Tl2NaIrF6 (Fm-3m)

Tl2NaIrF6 was derived from K2NaIrF6 (Fm-3m) by replacing K by Tl.

Method
The geometry is from HSE06 (VASP, 520 eV cutoff) under symmetry constraints. Values from r2SCAN (VASP) and the machine-learned potential PET-MAD-S 1.6 follow a separate relaxation.

Computing times, on virtual CPUs of a shared Intel Xeon server
Method | k-points | One run
HSE06 (VASP) | 4×4×4 | not given
r2SCAN (VASP) | 5×5×5 | not given
SCAN (GPAW) | 5×5×5 | 3.1 min on 2 CPUs
MN15-L (VASP) | 5×5×5 | not given
DD-r2SCANH (VASP) | 3×3×3 | not given
PET-MAD-S 1.6 | n/a | under 1 s on 1 CPU
One run is the wall time to compute the 10-atom cell from scratch, at fixed geometry with those k-points, plus any analysis of its bands, orbitals and charges, which differs between methods. One run of DD-r2SCANH (VASP) leaves out the run for its permittivity. Semilocal runs correct the energies, forces and stresses of HSE06 (VASP) for a coarse k-mesh, and a single run's time leaves them out.

Spin-orbit coupling is left out of the properties listed below, though the crystal holds Ir and Tl.

Structure
The crystal is cubic (Fm-3m). Its primitive cell in extended XYZ format, in Å:
10
Lattice="0 4.3149 4.3149 4.3149 0 4.3149 4.3149 4.3149 0" pbc="T T T"
F 2.296 4.315 4.315
F 6.334 4.315 4.315
F 4.315 2.296 4.315
F 4.315 6.334 4.315
F 4.315 4.315 2.296
F 4.315 4.315 6.334
Na 0 0 0
Tl 2.157 2.157 2.157
Tl 6.472 6.472 6.472
Ir 4.315 4.315 4.315

Properties
Property | Method and value
Band gap (eV) | HSE06 gives 3.60, r2SCAN gives 2.31
Formation energy (eV/atom) | HSE06 gives −1.999, r2SCAN gives −2.088, PET-MAD-S 1.6 gives −2.110
Volume per atom (Å³) | HSE06 gives 16.07, r2SCAN gives 15.41, PET-MAD-S 1.6 gives 15.51
Bulk modulus (GPa) | PET-MAD-S 1.6 gives 50

In HSE06 the gap is direct; the valence edge is mainly Ir d and F p; the conduction edge is mainly Ir d and Tl p. The hybrid DD-r2SCANH in the program VASP disagrees on the band gap, giving 5.54 eV. Local-orbital LDA in the program SIESTA disagrees on the volume per atom, giving 14.18 Å³. The Bethe-Salpeter method HSE06+BSE in the program VASP has no result, as its attraction between an electron and a hole came out nearly as large as the gap, or larger.

Stability
At 0 K, PBEsol in the program VASP finds no imaginary vibration at the zone centre.